Crystal record: TaNbGe2P2 (Cm)

This crystal was modelled from TaNbAs2P2 (Cm; itself made from NbAs2 by substitution) by replacing As by Ge.

Method
We optimised the atoms and lattice with plane-wave r2SCAN in our DFT code, keeping the symmetry. For comparison we relaxed it with PBEsol (VASP) and the machine-learned potential MACE-MPA-0.

Computing times, on virtual CPUs of a shared Intel Xeon (Granite Rapids) server
Method | k-points | One run
r2SCAN (our DFT code) | 12×12×6 | 3.8 min on 2 CPUs
r2SCAN (VASP) | 12×12×6 | not given
PBEsol (VASP) | 12×12×6 | not given
HSE06 (our DFT code) | 7×7×3 | 6.3 min on 1 CPU
MACE-MPA-0 | n/a | under 1 s on 1 CPU
One run is the wall time to compute the 6-atom cell from scratch, at fixed geometry with those k-points, plus any analysis of its bands, orbitals and charges, which differs between methods.

The density of states is a broadened average over interpolated bands, and can be 20% or more from the value at the Fermi level itself. The formation energy's elemental references include orthorhombic P.

Properties
Method | Formation energy (eV/atom) | Volume per atom (Å³) | Bulk modulus (GPa) | Density of states at E_F (states/eV per atom)
r2SCAN | −0.442 | 17.34 | n/a | 0.23
PBEsol | −0.489 | 16.85 | n/a | 0.24
MACE-MPA-0 | −0.457 | 16.39 | 133 | n/a

It has no band gap in r2SCAN, and the states at the Fermi level are mainly Ge p, Nb d and Ta d.

Stability
At 0 K, MACE-MPA-0 finds no imaginary vibration in a supercell of 48 atoms.

Structure
The crystal is monoclinic (Cm). Its primitive cell in extended XYZ format, in Å:
6
Lattice="4.4474 -1.627 0.1754 4.4474 1.627 0.1754 -3.404 0 7.0535" pbc="T T T"
P 2.305 0 6.604
P 3.185 0 0.79
Ge 5.985 0 3.478
Ge -0.489 0 3.933
Nb 0.638 0 1.3
Ta 4.849 0 6.108